Relaxed structures from a DFT study of ZnO (P63mc) with Sn on 6.25% of the Zn sites (2.6×10²¹ cm⁻³); periodic array of neutral dopants, at the undoped r2SCAN lattice

They can include metastable forms, forms that only their symmetry keeps from distorting, and reference structures, such as a clean host or a free molecule. Many lattices were held, and may come from another functional.

A doped cell (SnZn15O16), relaxed in r2SCAN on the undoped crystal's lattice:
{"group": "P3m1", "cell": {"a": 6.471, "c": 10.423}, "sites": [["O", "1b", "1/3", "2/3", 0.4338], ["O", "1b", "1/3", "2/3", 0.9433], ["O", "1c", "2/3", "1/3", 0.2495], ["O", "1c", "2/3", "1/3", 0.6803], ["O", "3d", 0.1648, 0.3296, 0.1871], ["O", "3d", 0.1697, 0.3394, 0.6899], ["O", "3d", 0.3223, 0.1612, 0.4477], ["O", "3d", 0.3244, 0.1622, 0.9271], ["Sn", "1c", "2/3", "1/3", 0.0166], ["Zn", "1b", "1/3", "2/3", 0.2446], ["Zn", "1b", "1/3", "2/3", 0.7538], ["Zn", "1c", "2/3", "1/3", 0.4848], ["Zn", "3d", 0.1653, 0.3306, 0.9976], ["Zn", "3d", 0.17, 0.3401, 0.5016], ["Zn", "3d", 0.3218, 0.1609, 0.2591], ["Zn", "3d", 0.3347, 0.1673, 0.7363]]}
